Relaxed structures: MgSiO3

Films of MgSiO3 with (100) faces were cut to different thicknesses. Each has the bulk's composition, and bare surfaces. Indices refer to the conventional cell of the ordered crystal (C2/m). The in-plane lattice was held at the bulk's, and all atoms relaxed.

MgSiO3 (C2/m), relaxed in PBEsol (VASP):
{"group": "C2/m", "cell": {"a": 10.688, "b": 2.801, "c": 6.327, "beta": 104.67}, "sites": [["Mg", "4i", 0.1193, 0, 0.8291], ["O", "4i", 0.0051, 0.5, 0.2266], ["O", "4i", 0.165, 0, 0.5245], ["O", "4i", 0.2046, 0, 0.1634], ["Si", "4i", 0.1605, 0.5, 0.3305]]}

The (100) surface of MgSiO3 (C2/m), 5.2 Å film, relaxed in PBEsol (VASP):
10
Lattice="2.8008 0 0 0 6.326 0 0 0 17.2289" pbc="T T F"
O 1.4 2.233 6.651
O 1.4 4.548 6.651
Si 0 3.39 7.02
Mg 1.4 0.227 7.334
O 0 0.227 8.574
O 0 3.39 8.655
Mg 1.4 3.391 9.895
Si 0 0.228 10.208
O 1.4 1.385 10.578
O 1.4 5.396 10.578

The (100) surface of MgSiO3 (C2/m), 10.3 Å film, relaxed in PBEsol (VASP):
20
Lattice="2.8008 0 0 0 6.326 0 0 0 22.4005" pbc="T T F"
O 1.4 4.579 6.585
O 1.4 2.253 6.657
Si 0 3.432 6.986
Mg 1.4 0.239 7.349
O 0 0.167 8.617
O 0 3.498 8.609
Mg 1.4 3.559 9.862
Si 0 0.327 10.245
O 1.4 1.533 10.335
O 1.4 5.469 10.664
O 0 3.121 11.737
O 0 0.731 12.066
Si 1.4 1.937 12.156
Mg 0 5.031 12.539
O 1.4 2.097 13.784
O 1.4 5.092 13.792
Mg 0 2.025 15.051
Si 1.4 5.158 15.415
O 0 0.011 15.744
O 0 4.011 15.816

The (100) surface of MgSiO3 (C2/m), 15.5 Å film, relaxed in PBEsol (VASP):
30
Lattice="2.8008 0 0 0 6.326 0 0 0 27.5722" pbc="T T F"
O 1.4 4.596 6.575
O 1.4 2.269 6.65
Si 0 3.449 6.977
Mg 1.4 0.255 7.347
O 0 0.176 8.616
O 0 3.517 8.6
Mg 1.4 3.584 9.854
Si 0 0.342 10.244
O 1.4 1.548 10.325
O 1.4 5.489 10.671
O 0 3.157 11.692
O 0 0.757 12.066
Si 1.4 1.974 12.131
Mg 0 5.048 12.547
O 1.4 2.182 13.742
O 1.4 5.054 13.83
Mg 0 2.188 15.025
Si 1.4 5.262 15.441
O 0 0.153 15.506
O 0 4.079 15.88
O 1.4 1.747 16.902
O 1.4 5.688 17.247
Si 0 0.568 17.328
Mg 1.4 3.652 17.718
O 0 0.734 18.956
O 0 3.719 18.972
Mg 1.4 0.655 20.225
Si 0 3.787 20.595
O 1.4 4.967 20.922
O 1.4 2.64 20.997

The (100) surface of MgSiO3 (C2/m), 20.7 Å film, relaxed in PBEsol (VASP):
40
Lattice="2.8008 0 0 0 6.326 0 0 0 32.7438" pbc="T T F"
O 1.4 4.6 6.583
O 1.4 2.274 6.658
Si 0 3.453 6.985
Mg 1.4 0.259 7.353
O 0 0.18 8.622
O 0 3.522 8.607
Mg 1.4 3.592 9.86
Si 0 0.349 10.249
O 1.4 1.554 10.329
O 1.4 5.497 10.679
O 0 3.166 11.69
O 0 0.766 12.072
Si 1.4 1.983 12.132
Mg 0 5.056 12.549
O 1.4 2.2 13.741
O 1.4 5.053 13.834
Mg 0 2.213 15.024
Si 1.4 5.277 15.443
O 0 0.166 15.496
O 0 4.1 15.894
O 1.4 1.782 16.85
O 1.4 5.716 17.248
Si 0 0.605 17.301
Mg 1.4 3.669 17.72
O 0 0.829 18.91
O 0 3.682 19.003
Mg 1.4 0.826 20.195
Si 0 3.898 20.612
O 1.4 5.116 20.672
O 1.4 2.716 21.054
O 0 0.385 22.065
O 0 4.327 22.415
Si 1.4 5.533 22.494
Mg 0 2.29 22.884
O 1.4 2.36 24.137
O 1.4 5.702 24.121
Mg 0 5.623 25.391
Si 1.4 2.429 25.759
O 0 3.608 26.085
O 0 1.282 26.161
